Relaxed structures: CsRbSr2Cl6

Biaxial strain was applied to CsRbSr2Cl6 in the (001) plane. Positive strain is tensile. Indices refer to the conventional cell of the ordered crystal (Amm2). The atoms and the rest of the lattice relaxed, so that the only stress is the imposed one.

CsRbSr2Cl6 (Amm2), relaxed in r2SCAN (VASP):
{"group": "Amm2", "cell": {"a": 10.818, "b": 4.328, "c": 14.214}, "sites": [["Cl", "2a", 0, 0, 0.5584], ["Cl", "2b", 0.5, 0, 0.4283], ["Cl", "4c", 0.2072, 0, 0.869], ["Cl", "4c", 0.3074, 0, 0.1338], ["Cs", "2a", 0, 0, 0.2488], ["Rb", "2b", 0.5, 0, 0.756], ["Sr", "4c", 0.2544, 0, 0.5014]]}

CsRbSr2Cl6 (Amm2), relaxed in PBE (GPAW):
{"group": "Amm2", "cell": {"a": 10.811, "b": 4.365, "c": 14.572}, "sites": [["Cl", "2a", 0, 0, 0.5626], ["Cl", "2b", 0.5, 0, 0.426], ["Cl", "4c", 0.2041, 0, 0.8721], ["Cl", "4c", 0.3083, 0, 0.1303], ["Cs", "2a", 0, 0, 0.2472], ["Rb", "2b", 0.5, 0, 0.7572], ["Sr", "4c", 0.2539, 0, 0.5011]]}

CsRbSr2Cl6 (Amm2), -1% biaxial strain in the (001) plane, relaxed in r2SCAN (VASP):
{"group": "Amm2", "cell": {"a": 10.711, "b": 4.285, "c": 14.437}, "sites": [["Cl", "2a", 0, 0, 0.5609], ["Cl", "2b", 0.5, 0, 0.426], ["Cl", "4c", 0.2058, 0, 0.87], ["Cl", "4c", 0.3085, 0, 0.133], ["Cs", "2a", 0, 0, 0.2483], ["Rb", "2b", 0.5, 0, 0.7559], ["Sr", "4c", 0.2545, 0, 0.5014]]}

CsRbSr2Cl6 (Amm2), -1% biaxial strain in the (001) plane, relaxed in PBE (GPAW):
{"group": "Amm2", "cell": {"a": 10.703, "b": 4.321, "c": 14.767}, "sites": [["Cl", "2a", 0, 0, 0.5647], ["Cl", "2b", 0.5, 0, 0.424], ["Cl", "4c", 0.2027, 0, 0.8729], ["Cl", "4c", 0.3095, 0, 0.1297], ["Cs", "2a", 0, 0, 0.2471], ["Rb", "2b", 0.5, 0, 0.7568], ["Sr", "4c", 0.254, 0, 0.5011]]}

CsRbSr2Cl6 (Amm2), -0.5% biaxial strain in the (001) plane, relaxed in r2SCAN (VASP):
{"group": "Amm2", "cell": {"a": 10.765, "b": 4.306, "c": 14.325}, "sites": [["Cl", "2a", 0, 0, 0.5596], ["Cl", "2b", 0.5, 0, 0.4272], ["Cl", "4c", 0.2066, 0, 0.8695], ["Cl", "4c", 0.3079, 0, 0.1335], ["Cs", "2a", 0, 0, 0.2485], ["Rb", "2b", 0.5, 0, 0.756], ["Sr", "4c", 0.2545, 0, 0.5014]]}

CsRbSr2Cl6 (Amm2), -0.5% biaxial strain in the (001) plane, relaxed in PBE (GPAW):
{"group": "Amm2", "cell": {"a": 10.757, "b": 4.343, "c": 14.67}, "sites": [["Cl", "2a", 0, 0, 0.5637], ["Cl", "2b", 0.5, 0, 0.425], ["Cl", "4c", 0.2034, 0, 0.8725], ["Cl", "4c", 0.3089, 0, 0.13], ["Cs", "2a", 0, 0, 0.2472], ["Rb", "2b", 0.5, 0, 0.757], ["Sr", "4c", 0.254, 0, 0.5011]]}

CsRbSr2Cl6 (Amm2), +0.5% biaxial strain in the (001) plane, relaxed in r2SCAN (VASP):
{"group": "Amm2", "cell": {"a": 10.873, "b": 4.35, "c": 14.098}, "sites": [["Cl", "2a", 0, 0, 0.557], ["Cl", "2b", 0.5, 0, 0.4295], ["Cl", "4c", 0.2079, 0, 0.8684], ["Cl", "4c", 0.3068, 0, 0.1343], ["Cs", "2a", 0, 0, 0.249], ["Rb", "2b", 0.5, 0, 0.7561], ["Sr", "4c", 0.2544, 0, 0.5014]]}

CsRbSr2Cl6 (Amm2), +0.5% biaxial strain in the (001) plane, relaxed in PBE (GPAW):
{"group": "Amm2", "cell": {"a": 10.865, "b": 4.387, "c": 14.471}, "sites": [["Cl", "2a", 0, 0, 0.5615], ["Cl", "2b", 0.5, 0, 0.427], ["Cl", "4c", 0.2048, 0, 0.8717], ["Cl", "4c", 0.3077, 0, 0.1306], ["Cs", "2a", 0, 0, 0.2473], ["Rb", "2b", 0.5, 0, 0.7574], ["Sr", "4c", 0.2539, 0, 0.5011]]}

CsRbSr2Cl6 (Amm2), +1% biaxial strain in the (001) plane, relaxed in r2SCAN (VASP):
{"group": "Amm2", "cell": {"a": 10.928, "b": 4.371, "c": 13.982}, "sites": [["Cl", "2a", 0, 0, 0.5556], ["Cl", "2b", 0.5, 0, 0.4308], ["Cl", "4c", 0.2086, 0, 0.8679], ["Cl", "4c", 0.3062, 0, 0.1348], ["Cs", "2a", 0, 0, 0.2493], ["Rb", "2b", 0.5, 0, 0.7561], ["Sr", "4c", 0.2543, 0, 0.5014]]}

CsRbSr2Cl6 (Amm2), +1% biaxial strain in the (001) plane, relaxed in PBE (GPAW):
{"group": "Amm2", "cell": {"a": 10.919, "b": 4.409, "c": 14.371}, "sites": [["Cl", "2a", 0, 0, 0.5603], ["Cl", "2b", 0.5, 0, 0.4281], ["Cl", "4c", 0.2055, 0, 0.8713], ["Cl", "4c", 0.3071, 0, 0.131], ["Cs", "2a", 0, 0, 0.2474], ["Rb", "2b", 0.5, 0, 0.7576], ["Sr", "4c", 0.2538, 0, 0.5011]]}

CsRbSr2Cl6 (Amm2), +1% biaxial strain in the (001) plane, other dimensions held, relaxed in r2SCAN (VASP):
{"group": "Amm2", "cell": {"a": 10.928, "b": 4.371, "c": 14.215}, "sites": [["Cl", "2a", 0, 0, 0.5572], ["Cl", "2b", 0.5, 0, 0.4298], ["Cl", "4c", 0.2077, 0, 0.8695], ["Cl", "4c", 0.3064, 0, 0.1331], ["Cs", "2a", 0, 0, 0.2484], ["Rb", "2b", 0.5, 0, 0.7569], ["Sr", "4c", 0.2542, 0, 0.5013]]}

CsRbSr2Cl6 (Amm2), +1% biaxial strain in the (001) plane, other dimensions held, relaxed in PBE (GPAW):
{"group": "Amm2", "cell": {"a": 10.919, "b": 4.409, "c": 14.572}, "sites": [["Cl", "2a", 0, 0, 0.5615], ["Cl", "2b", 0.5, 0, 0.4274], ["Cl", "4c", 0.2047, 0, 0.8725], ["Cl", "4c", 0.3073, 0, 0.1295], ["Cs", "2a", 0, 0, 0.2467], ["Rb", "2b", 0.5, 0, 0.7583], ["Sr", "4c", 0.2537, 0, 0.501]]}
